Na2VNbO6 (Fm-3m)

Na2VNbO6 was built from Li2TaNbO6 (Fm-3m; itself made from K2TaNbO6 by substitution) by replacing Ta by V, then replacing Li by Na.

Method
The geometry is from r2SCAN (VASP, 520 eV cutoff) under symmetry constraints. Single-point runs followed with the hybrid HSE06 (Quantum ESPRESSO). Values from PBEsol (VASP) follow a separate relaxation.

Computing times, on virtual CPUs of a shared Intel Xeon server
Method | k-points | One run
r2SCAN (VASP) | 6×6×6 | not given
PBEsol (VASP) | 6×6×6 | not given
rSCAN (VASP) | 6×6×6 | not given
HSE06 (Quantum ESPRESSO) | 3×3×3 | 5.7 min on 8 CPUs
One run is the wall time to compute the 10-atom cell from scratch, at fixed geometry with those k-points, plus any analysis of its bands, orbitals and charges, which differs between methods.

A machine-learned potential finds that this structure, once disturbed, distorts and gains at least 30 meV per atom.

Structure
The crystal is cubic (Fm-3m). Its primitive cell in fractional coordinates:
a, b, c = 5.417, 5.417, 5.417 Å; α, β, γ = 60°, 60°, 60°
Na 0.25 0.25 0.25
Na 0.75 0.75 0.75
O 0.7431 0.2569 0.2569
O 0.2569 0.7431 0.7431
O 0.2569 0.7431 0.2569
O 0.7431 0.2569 0.7431
O 0.2569 0.2569 0.7431
O 0.7431 0.7431 0.2569
Nb 0 0 0
V 0.5 0.5 0.5

Nb has 6 O at 1.97 Å; V has 6 O at 1.86 Å.

Properties
Property | Method and value
Band gap (eV) | r2SCAN gives 0.87, HSE06 gives 1.74, PBEsol gives 0.56
Formation energy (eV/atom) | r2SCAN gives −2.574, PBEsol gives −2.406
Volume per atom (Å³) | r2SCAN gives 11.24, PBEsol gives 11.22
Bulk modulus (GPa) | PBEsol gives 195
Shear modulus (GPa) | PBEsol gives 97
Debye temperature from elasticity (K) | PBEsol gives 710

In r2SCAN the gap is direct; the valence edge is mainly O p; the conduction edge is mainly V d and Nb d.

Stability
At 0 K, PBEsol finds it unstable, with imaginary vibration at the zone centre (down to 318i cm⁻¹).